Crystal record: Cd2WNbN4 (P-6m2)

This crystal was modelled from Zn2WMoN4 (P-6m2) by replacing Zn by Cd, then replacing Mo by Nb.

r2SCAN: meta-GGA DFT (VASP), gave the structure
PET-OMat-S: machine-learned potential, relaxed for itself
MS-B86bl: meta-GGA DFT (VASP), relaxed for itself

Computing times, on virtual CPUs of a shared Intel Xeon server
Method | k-points | One run
r2SCAN (VASP) | 14×14×3 | not given
r2SCAN (GPAW) | 14×14×3 | 2.3 min on 8 CPUs
revTPSS (VASP) | 14×14×3 | not given
MS-B86bl (VASP) | 14×14×3 | not given
RPA@PBEsol (VASP) | n/a | not given
PET-OMat-S | n/a | under 1 s on 1 CPU
PBEsol+DMFT (w2dynamics) | 20×20×4 | not given
One run is the wall time to compute the 8-atom cell from scratch, at fixed geometry with those k-points, plus any analysis of its bands, orbitals and charges, which differs between methods. The RPA's time for a cell covers about twenty starts of its program, on the primitive cell and several k-meshes, which count as one run. DMFT's k-points and times are for primitive cells, which can have fewer atoms, and one run covers its bands and all the iterations of its loop.

MS-B86bl is a meta-GGA “made simple”, meant for molecules on metals. The density of states is a broadened average over interpolated bands, and can be 20% or more from the value at the Fermi level itself.

Hexagonal, P-6m2 (No. 187), with a = 3.040 Å, c = 11.681 Å
N 2h (1/3, 2/3, 0.3923), 2i (2/3, 1/3, 0.1057)
Cd 2g (0, 0, 0.2534)
Nb 1f (2/3, 1/3, 1/2)
W 1c (1/3, 2/3, 0)

At 0 K, PET-OMat-S finds a vibration that is very soft or unstable. The RPA's numerical error is about 5 meV per atom in a crystal with a clear gap and 15 in one without (40 in a magnetic metal), or at times three times that, so it doesn't resolve smaller differences. In RPA@PBEsol (VASP), at the r2SCAN geometry and so with some strain energy, this crystal's formation energy from the elements is −0.162 eV/atom.

Method | Formation energy (eV/atom) | Volume per atom (Å³) | Density of states at E_F (states/eV per atom)
r2SCAN | −0.304 | 11.69 | 0.36
PET-OMat-S | −0.149 | 11.86 | n/a
MS-B86bl | 0.031 | 11.80 | 0.35

It has no band gap in r2SCAN, and the states at the Fermi level are mainly Nb d. Dynamical mean-field theory (PBEsol+DMFT in w2dynamics; U = 3.1 eV and J = 0.48 eV on Nb d; a static U of 6 eV on N p) describes the paramagnet at 600 K. Such results depend on U and J, and some true Mott insulators stay metals. The paramagnet is a Fermi liquid. It has a mass enhancement of 1.2 and no large unscreened d moment.